Relaxed structures: K2RuCl3Br3

Biaxial strain was applied to K2RuCl3Br3 in the (0001) plane. Positive strain is tensile. Indices refer to the conventional cell of the ordered crystal (R3m). On the cubic axes of the simpler crystal in which Cl and Br aren't told apart, (0001) is of the type {111}. The atoms and the rest of the lattice relaxed, so that the only stress is the imposed one.

K2RuCl3Br3 (R3m), +1% biaxial strain in the (0001) plane, spin-polarized, relaxed in PBE (VASP):
{"group": "R3m", "cell": {"a": 7.342, "c": 17.526}, "sites": [["Br", "9b", 0.0132, 0.5066, 0.7466], ["Cl", "9b", 0.1818, 0.3636, 0.5873], ["K", "3a", 0, 0, 0.2498], ["K", "3a", 0, 0, 0.7511], ["Ru", "3a", 0, 0, 0.9976]]}

K2RuCl3Br3 (R3m), +2% biaxial strain in the (0001) plane, spin-polarized, relaxed in PBE (VASP):
{"group": "R3m", "cell": {"a": 7.415, "c": 17.402}, "sites": [["Br", "9b", 0.0156, 0.5078, 0.7469], ["Cl", "9b", 0.1832, 0.3664, 0.5867], ["K", "3a", 0, 0, 0.2504], ["K", "3a", 0, 0, 0.7514], ["Ru", "3a", 0, 0, 0.9975]]}

K2RuCl3Br3 (R3m), +3% biaxial strain in the (0001) plane, spin-polarized, relaxed in PBE (VASP):
{"group": "R3m", "cell": {"a": 7.487, "c": 17.279}, "sites": [["Br", "9b", 0.018, 0.509, 0.7472], ["Cl", "9b", 0.1846, 0.3692, 0.5861], ["K", "3a", 0, 0, 0.2511], ["K", "3a", 0, 0, 0.7516], ["Ru", "3a", 0, 0, 0.9974]]}

K2RuCl3Br3 (R3m), +3% biaxial strain in the (0001) plane, other dimensions held, spin-polarized, relaxed in PBE (VASP):
{"group": "R3m", "cell": {"a": 7.487, "c": 17.65}, "sites": [["Br", "9b", 0.0183, 0.5092, 0.7456], ["Cl", "9b", 0.1848, 0.3696, 0.5872], ["K", "3a", 0, 0, 0.2501], ["K", "3a", 0, 0, 0.7547], ["Ru", "3a", 0, 0, 0.9971]]}
